Trigonal Cd3GeI8 from first principles

This crystal was modelled from GeI2 (P-3m1) by replacing 75% of the Ge by Cd in an ordered pattern.

How was it computed?
Our DFT code relaxed the cell in r2SCAN+rVV10, with our DFT code's soft PAW datasets, plane waves to 500 eV, Gaussian smearing of 0.02 eV. That geometry also served for the hybrid HSE06 (our DFT code). A copy was also relaxed with rVV10 (our DFT code).

Computing times, on virtual CPUs of a shared AMD EPYC server
Method | k-points | One run
r2SCAN+rVV10 (our DFT code) | 3×3×3 | 27 s on 2 CPUs
r2SCAN+rVV10 (VASP) | 3×3×3 | not given
rVV10 (our DFT code) | 3×3×3 | 40 s on 1 CPU
TPSS (VASP) | 3×3×3 | not given
HSE06 (our DFT code) | 2×2×2 | 29 s on 2 CPUs
RS-DDH+SOC (our DFT code) | 2×2×2 | 2.6 min on 6 CPUs
One run is the wall time to compute the 12-atom cell from scratch, at fixed geometry with those k-points, plus any analysis of its bands, orbitals and charges, which differs between methods. One run of RS-DDH+SOC (our DFT code) leaves out the run for its permittivity.

Spin-orbit coupling is left out of the properties listed below, though the crystal holds I. The formation energy's elemental references include the I2 molecule.

Where are the atoms?
The crystal is trigonal (R-3m). Its primitive cell in POSCAR format:
Cd3GeI8
1.0
4.2405 2.4483 6.9252
0 4.8966 -6.9252
-4.2405 2.4483 6.9252
Cd Ge I
3 1 8
Direct
0 0 0
0.5 0 0.5
0.5 0.5 0
0 0.5 0.5
0.2503 0.7505 0.2495
0.2509 0.2491 0.7509
0.7495 0.7505 0.7503
0.7495 0.2497 0.2495
0.7497 0.2495 0.7505
0.7491 0.7509 0.2491
0.2505 0.2495 0.2497
0.2505 0.7503 0.7505

What does the calculation predict?
Band gap (eV): r2SCAN+rVV10 gives 1.97, HSE06 gives 2.46, rVV10 gives 1.51
Formation energy (eV/atom): r2SCAN+rVV10 gives −0.875, rVV10 gives −0.862
Volume per atom (Å³): r2SCAN+rVV10 gives 35.95, rVV10 gives 36.76
Bulk modulus (GPa): rVV10 gives 20

In r2SCAN+rVV10 the gap is indirect; the valence edge is mainly I p; the conduction edge is mainly Cd s and I p.

What is known of its stability?
At 0 K, r2SCAN+rVV10 finds no imaginary vibration at the zone centre. Its r2SCAN+rVV10 energy of mixing from GeI2 and CdI2 in the R-3m structure is +4 meV/atom.